Relaxed structures: Pb5S2Se3

In Pb5S2Se3, every Pb atom was replaced by Ge or Sn. Each began in the structure of Pb5S2Se3, and the atoms and the lattice relaxed within its symmetry.

Pb5S2Se3 (I4/mmm), relaxed in LDA (VASP):
{"group": "I4/mmm", "cell": {"a": 4.226, "c": 29.846}, "sites": [["Pb", "2a", 0, 0, 0], ["Pb", "4e", 0, 0, 0.2022], ["Pb", "4e", 0, 0, 0.3977], ["S", "4e", 0, 0, 0.2994], ["Se", "2b", 0, 0, 0.5], ["Se", "4e", 0, 0, 0.1013]]}

Pb5S2Se3 (I4/mmm), relaxed in BEEF-vdW (VASP):
{"group": "I4/mmm", "cell": {"a": 4.38, "c": 30.922}, "sites": [["Pb", "2a", 0, 0, 0], ["Pb", "4e", 0, 0, 0.2024], ["Pb", "4e", 0, 0, 0.3976], ["S", "4e", 0, 0, 0.299], ["Se", "2b", 0, 0, 0.5], ["Se", "4e", 0, 0, 0.1014]]}

Pb5S2Se3 (I4/mmm), relaxed in r2SCAN50 (our DFT code):
{"group": "I4/mmm", "cell": {"a": 4.291, "c": 30.338}, "sites": [["Pb", "2a", 0, 0, 0], ["Pb", "4e", 0, 0, 0.2024], ["Pb", "4e", 0, 0, 0.3978], ["S", "4e", 0, 0, 0.2989], ["Se", "2b", 0, 0, 0.5], ["Se", "4e", 0, 0, 0.1013]]}

Ge5S2Se3 (I4/mmm), unstable to distortion according to a learned potential, relaxed in PBEsol (our DFT code):
{"group": "I4/mmm", "cell": {"a": 3.876, "c": 27.333}, "sites": [["Ge", "2a", 0, 0, 0], ["Ge", "4e", 0, 0, 0.203], ["Ge", "4e", 0, 0, 0.3974], ["S", "4e", 0, 0, 0.2987], ["Se", "2b", 0, 0, 0.5], ["Se", "4e", 0, 0, 0.1014]]}

Ge5S2Se3 (I4/mmm), unstable to distortion according to a learned potential, relaxed in LDA (VASP):
{"group": "I4/mmm", "cell": {"a": 3.855, "c": 27.19}, "sites": [["Ge", "2a", 0, 0, 0], ["Ge", "4e", 0, 0, 0.2029], ["Ge", "4e", 0, 0, 0.3974], ["S", "4e", 0, 0, 0.2988], ["Se", "2b", 0, 0, 0.5], ["Se", "4e", 0, 0, 0.1014]]}

Ge5S2Se3 (I4/mmm), unstable to distortion according to a learned potential, relaxed in BEEF-vdW (VASP):
{"group": "I4/mmm", "cell": {"a": 3.997, "c": 28.446}, "sites": [["Ge", "2a", 0, 0, 0], ["Ge", "4e", 0, 0, 0.2065], ["Ge", "4e", 0, 0, 0.401], ["S", "4e", 0, 0, 0.2953], ["Se", "2b", 0, 0, 0.5], ["Se", "4e", 0, 0, 0.0992]]}

Ge5S2Se3 (I4/mmm), unstable to distortion according to a learned potential, relaxed in HSE06 (our DFT code):
{"group": "I4/mmm", "cell": {"a": 3.927, "c": 28.017}, "sites": [["Ge", "2a", 0, 0, 0], ["Ge", "4e", 0, 0, 0.2066], ["Ge", "4e", 0, 0, 0.402], ["S", "4e", 0, 0, 0.2948], ["Se", "2b", 0, 0, 0.5], ["Se", "4e", 0, 0, 0.0983]]}

Ge5S2Se3 (I4/mmm), unstable to distortion according to a learned potential, relaxed in r2SCAN50 (our DFT code):
{"group": "I4/mmm", "cell": {"a": 3.919, "c": 28.794}, "sites": [["Ge", "2a", 0, 0, 0], ["Ge", "4e", 0, 0, 0.2093], ["Ge", "4e", 0, 0, 0.407], ["S", "4e", 0, 0, 0.2909], ["Se", "2b", 0, 0, 0.5], ["Se", "4e", 0, 0, 0.0941]]}

Sn5S2Se3 (I4/mmm), relaxed in PBEsol (our DFT code):
{"group": "I4/mmm", "cell": {"a": 4.148, "c": 29.313}, "sites": [["S", "4e", 0, 0, 0.2992], ["Se", "2b", 0, 0, 0.5], ["Se", "4e", 0, 0, 0.1013], ["Sn", "2a", 0, 0, 0], ["Sn", "4e", 0, 0, 0.2025], ["Sn", "4e", 0, 0, 0.3974]]}

Sn5S2Se3 (I4/mmm), relaxed in LDA (VASP):
{"group": "I4/mmm", "cell": {"a": 4.116, "c": 29.099}, "sites": [["S", "4e", 0, 0, 0.2992], ["Se", "2b", 0, 0, 0.5], ["Se", "4e", 0, 0, 0.1013], ["Sn", "2a", 0, 0, 0], ["Sn", "4e", 0, 0, 0.2026], ["Sn", "4e", 0, 0, 0.3973]]}

Sn5S2Se3 (I4/mmm), relaxed in BEEF-vdW (VASP):
{"group": "I4/mmm", "cell": {"a": 4.275, "c": 30.18}, "sites": [["S", "4e", 0, 0, 0.2985], ["Se", "2b", 0, 0, 0.5], ["Se", "4e", 0, 0, 0.1012], ["Sn", "2a", 0, 0, 0], ["Sn", "4e", 0, 0, 0.2029], ["Sn", "4e", 0, 0, 0.3976]]}

Sn5S2Se3 (I4/mmm), relaxed in HSE06 (our DFT code):
{"group": "I4/mmm", "cell": {"a": 4.208, "c": 29.67}, "sites": [["S", "4e", 0, 0, 0.2983], ["Se", "2b", 0, 0, 0.5], ["Se", "4e", 0, 0, 0.101], ["Sn", "2a", 0, 0, 0], ["Sn", "4e", 0, 0, 0.2028], ["Sn", "4e", 0, 0, 0.398]]}

Sn5S2Se3 (I4/mmm), relaxed in r2SCAN50 (our DFT code):
{"group": "I4/mmm", "cell": {"a": 4.186, "c": 31.361}, "sites": [["S", "4e", 0, 0, 0.2881], ["Se", "2b", 0, 0, 0.5], ["Se", "4e", 0, 0, 0.0917], ["Sn", "2a", 0, 0, 0], ["Sn", "4e", 0, 0, 0.2071], ["Sn", "4e", 0, 0, 0.4071]]}

Sn5S2Se3 (I4/mmm), held on the lattice of Pb5S2Se3, relaxed in PBEsol (our DFT code):
{"group": "I4/mmm", "cell": {"a": 4.263, "c": 30.101}, "sites": [["S", "4e", 0, 0, 0.298], ["Se", "2b", 0, 0, 0.5], ["Se", "4e", 0, 0, 0.101], ["Sn", "2a", 0, 0, 0], ["Sn", "4e", 0, 0, 0.2035], ["Sn", "4e", 0, 0, 0.3979]]}

Sn5S2Se3 (I4/mmm), held on the lattice of Pb5S2Se3, relaxed in LDA (VASP):
{"group": "I4/mmm", "cell": {"a": 4.226, "c": 29.845}, "sites": [["S", "4e", 0, 0, 0.2985], ["Se", "2b", 0, 0, 0.5], ["Se", "4e", 0, 0, 0.1013], ["Sn", "2a", 0, 0, 0], ["Sn", "4e", 0, 0, 0.203], ["Sn", "4e", 0, 0, 0.3975]]}

Sn5S2Se3 (I4/mmm), held on the lattice of Pb5S2Se3, relaxed in BEEF-vdW (VASP):
{"group": "I4/mmm", "cell": {"a": 4.38, "c": 30.922}, "sites": [["S", "4e", 0, 0, 0.2942], ["Se", "2b", 0, 0, 0.5], ["Se", "4e", 0, 0, 0.0982], ["Sn", "2a", 0, 0, 0], ["Sn", "4e", 0, 0, 0.206], ["Sn", "4e", 0, 0, 0.4015]]}

Sn5S2Se3 (I4/mmm), held on the lattice of Pb5S2Se3, relaxed in HSE06 (our DFT code):
{"group": "I4/mmm", "cell": {"a": 4.311, "c": 30.454}, "sites": [["S", "4e", 0, 0, 0.2931], ["Se", "2b", 0, 0, 0.5], ["Se", "4e", 0, 0, 0.0967], ["Sn", "2a", 0, 0, 0], ["Sn", "4e", 0, 0, 0.2065], ["Sn", "4e", 0, 0, 0.4031]]}

Sn5S2Se3 (I4/mmm), held on the lattice of Pb5S2Se3, relaxed in r2SCAN50 (our DFT code):
{"group": "I4/mmm", "cell": {"a": 4.291, "c": 30.343}, "sites": [["S", "4e", 0, 0, 0.2913], ["Se", "2b", 0, 0, 0.5], ["Se", "4e", 0, 0, 0.0951], ["Sn", "2a", 0, 0, 0], ["Sn", "4e", 0, 0, 0.2071], ["Sn", "4e", 0, 0, 0.4046]]}
